Crystal record: Pd3AgTe (P21/m)

The starting structure is a calculated one from the Alexandria database (agm005889020).

Structure relaxed by r2SCAN in our DFT code. Also run on that structure: the hybrid HSE06 (our DFT code). Relaxed separately: PBEsol (our DFT code) and the machine-learned potential PET-OMat-S.

Computing times, on virtual CPUs of a shared AMD EPYC server
Method | k-points | One run
r2SCAN (our DFT code) | 7×7×5 | 2.2 min on 1 CPU
r2SCAN (VASP) | 7×7×5 | not given
PBEsol (our DFT code) | 7×7×5 | 79 s on 1 CPU
r2SCAN+SOC (our DFT code) | 7×7×5 | 1.8 min on 4 CPUs
OFR2 (VASP) | 7×7×5 | not given
HSE06 (our DFT code) | 7×7×5 | 93 s on 8 CPUs
HISS (our DFT code) | 7×7×5 | 88 s on 8 CPUs
PET-OMat-S | n/a | under 1 s on 1 CPU
One run is the wall time to compute the 10-atom cell from scratch, at fixed geometry with those k-points, plus any analysis of its bands, orbitals and charges, which differs between methods.

HSE06 tends to make a metal's bands too wide and its moments too large, so a GGA is often nearer to measurement. The density of states is a broadened average over interpolated bands, and can be 20% or more from the value at the Fermi level itself.

Formation energy (eV/atom): r2SCAN gives −0.209, PBEsol gives −0.211, PET-OMat-S gives −0.202
Volume per atom (Å³): r2SCAN gives 17.16, PBEsol gives 16.52, PET-OMat-S gives 17.53
Bulk modulus (GPa): PBEsol gives 136
Density of states at E_F (states/eV per atom): r2SCAN gives 0.35, HSE06 gives 0.27, PBEsol gives 0.39
Shear modulus (GPa): PBEsol gives 27
Debye temperature from elasticity (K): PBEsol gives 205
Highest phonon at Γ (cm⁻¹): PBEsol gives 183, PET-OMat-S gives 170

It has no band gap in r2SCAN. It has none in HSE06 or HISS either.

At 0 K, PBEsol finds no imaginary vibration at the zone centre, though PET-OMat-S finds almost no stiffness against one strain.

Monoclinic, P21/m (No. 11), with a = 4.923 Å, b = 4.776 Å, c = 7.566 Å, β = 105.3°
Pd 2e (0.004, 1/4, 0.608), 2e (0.405, 1/4, 0.395), 2e (0.167, 1/4, 0.996)
Ag 2e (0.410, 3/4, 0.203)
Te 2e (0.839, 1/4, 0.232)